Relaxed structures: Zn2SnSe4

In Zn2SnSe4, every Se atom was replaced by S or Te. Each began in the structure of Zn2SnSe4, and the atoms and the lattice relaxed within its symmetry.

Zn2SnSe4 (I-4), relaxed in WC (GPAW):
{"group": "I-4", "cell": {"a": 5.562, "c": 11.154}, "sites": [["Se", "8g", 0.223, 0.2613, 0.139], ["Sn", "2b", 0, 0, 0.5], ["Zn", "2a", 0, 0, 0], ["Zn", "2d", 0, 0.5, 0.75]]}

Zn2SnSe4 (I-4), relaxed in r2SCAN+D3(BJ) (our DFT code):
{"group": "I-4", "cell": {"a": 5.584, "c": 11.245}, "sites": [["Se", "8g", 0.228, 0.2583, 0.1364], ["Sn", "2b", 0, 0, 0.5], ["Zn", "2a", 0, 0, 0], ["Zn", "2d", 0, 0.5, 0.75]]}

Zn2SnSe4 (I-4), relaxed in HSE06 (our DFT code):
{"group": "I-4", "cell": {"a": 5.644, "c": 11.414}, "sites": [["Se", "8g", 0.2328, 0.2579, 0.1342], ["Sn", "2b", 0, 0, 0.5], ["Zn", "2a", 0, 0, 0], ["Zn", "2d", 0, 0.5, 0.75]]}

Zn2SnSe4 (I-4), relaxed in LDA (CP2K):
{"group": "I-4", "cell": {"a": 5.509, "c": 11.057}, "sites": [["Se", "8g", 0.2227, 0.2632, 0.1391], ["Sn", "2b", 0, 0, 0.5], ["Zn", "2a", 0, 0, 0], ["Zn", "2d", 0, 0.5, 0.75]]}

Zn2SnS4 (I-4), relaxed in PBEsol (our DFT code):
{"group": "I-4", "cell": {"a": 5.323, "c": 10.718}, "sites": [["S", "8g", 0.2311, 0.2549, 0.1349], ["Sn", "2b", 0, 0, 0.5], ["Zn", "2a", 0, 0, 0], ["Zn", "2d", 0, 0.5, 0.75]]}

Zn2SnS4 (I-4), relaxed in WC (GPAW):
{"group": "I-4", "cell": {"a": 5.316, "c": 10.698}, "sites": [["S", "8g", 0.2303, 0.2558, 0.1353], ["Sn", "2b", 0, 0, 0.5], ["Zn", "2a", 0, 0, 0], ["Zn", "2d", 0, 0.5, 0.75]]}

Zn2SnS4 (I-4), relaxed in HSE06 (our DFT code):
{"group": "I-4", "cell": {"a": 5.398, "c": 10.943}, "sites": [["S", "8g", 0.2402, 0.2526, 0.1306], ["Sn", "2b", 0, 0, 0.5], ["Zn", "2a", 0, 0, 0], ["Zn", "2d", 0, 0.5, 0.75]]}

Zn2SnS4 (I-4), relaxed in LDA (CP2K):
{"group": "I-4", "cell": {"a": 5.25, "c": 10.564}, "sites": [["S", "8g", 0.2281, 0.2589, 0.1363], ["Sn", "2b", 0, 0, 0.5], ["Zn", "2a", 0, 0, 0], ["Zn", "2d", 0, 0.5, 0.75]]}

Zn2SnTe4 (I-4), relaxed in PBEsol (our DFT code):
{"group": "I-4", "cell": {"a": 6.002, "c": 11.978}, "sites": [["Sn", "2b", 0, 0, 0.5], ["Te", "8g", 0.2203, 0.2606, 0.1406], ["Zn", "2a", 0, 0, 0], ["Zn", "2d", 0, 0.5, 0.75]]}

Zn2SnTe4 (I-4), relaxed in WC (GPAW):
{"group": "I-4", "cell": {"a": 5.988, "c": 11.946}, "sites": [["Sn", "2b", 0, 0, 0.5], ["Te", "8g", 0.2194, 0.2613, 0.141], ["Zn", "2a", 0, 0, 0], ["Zn", "2d", 0, 0.5, 0.75]]}

Zn2SnTe4 (I-4), relaxed in r2SCAN+D3(BJ) (our DFT code):
{"group": "I-4", "cell": {"a": 6.033, "c": 12.106}, "sites": [["Sn", "2b", 0, 0, 0.5], ["Te", "8g", 0.2252, 0.2577, 0.138], ["Zn", "2a", 0, 0, 0], ["Zn", "2d", 0, 0.5, 0.75]]}

Zn2SnTe4 (I-4), relaxed in HSE06 (our DFT code):
{"group": "I-4", "cell": {"a": 6.088, "c": 12.248}, "sites": [["Sn", "2b", 0, 0, 0.5], ["Te", "8g", 0.2289, 0.2586, 0.1364], ["Zn", "2a", 0, 0, 0], ["Zn", "2d", 0, 0.5, 0.75]]}

Zn2SnTe4 (I-4), relaxed in LDA (CP2K):
{"group": "I-4", "cell": {"a": 5.957, "c": 11.908}, "sites": [["Sn", "2b", 0, 0, 0.5], ["Te", "8g", 0.2206, 0.2619, 0.1404], ["Zn", "2a", 0, 0, 0], ["Zn", "2d", 0, 0.5, 0.75]]}

Zn2SnS4 (I-4), held on the lattice of Zn2SnSe4, relaxed in r2SCAN (our DFT code):
{"group": "I-4", "cell": {"a": 5.625, "c": 11.345}, "sites": [["S", "8g", 0.2387, 0.7444, 0.8758], ["Sn", "2b", 0, 0, 0.5], ["Zn", "2a", 0, 0, 0], ["Zn", "2d", 0, 0.5, 0.75]]}

Zn2SnS4 (I-4), held on the lattice of Zn2SnSe4, relaxed in PBEsol (our DFT code):
{"group": "I-4", "cell": {"a": 5.568, "c": 11.172}, "sites": [["S", "8g", 0.2406, 0.75, 0.8732], ["Sn", "2b", 0, 0, 0.5], ["Zn", "2a", 0, 0, 0], ["Zn", "2d", 0, 0.5, 0.75]]}

Zn2SnS4 (I-4), held on the lattice of Zn2SnSe4, relaxed in WC (GPAW):
{"group": "I-4", "cell": {"a": 5.562, "c": 11.154}, "sites": [["S", "8g", 0.2413, 0.7506, 0.8729], ["Sn", "2b", 0, 0, 0.5], ["Zn", "2a", 0, 0, 0], ["Zn", "2d", 0, 0.5, 0.75]]}

Zn2SnS4 (I-4), held on the lattice of Zn2SnSe4, relaxed in HSE06 (our DFT code):
{"group": "I-4", "cell": {"a": 5.644, "c": 11.414}, "sites": [["S", "8g", 0.2397, 0.7413, 0.8773], ["Sn", "2b", 0, 0, 0.5], ["Zn", "2a", 0, 0, 0], ["Zn", "2d", 0, 0.5, 0.75]]}

Zn2SnS4 (I-4), held on the lattice of Zn2SnSe4, relaxed in LDA (CP2K):
{"group": "I-4", "cell": {"a": 5.509, "c": 11.057}, "sites": [["S", "8g", 0.2436, 0.7524, 0.8719], ["Sn", "2b", 0, 0, 0.5], ["Zn", "2a", 0, 0, 0], ["Zn", "2d", 0, 0.5, 0.75]]}
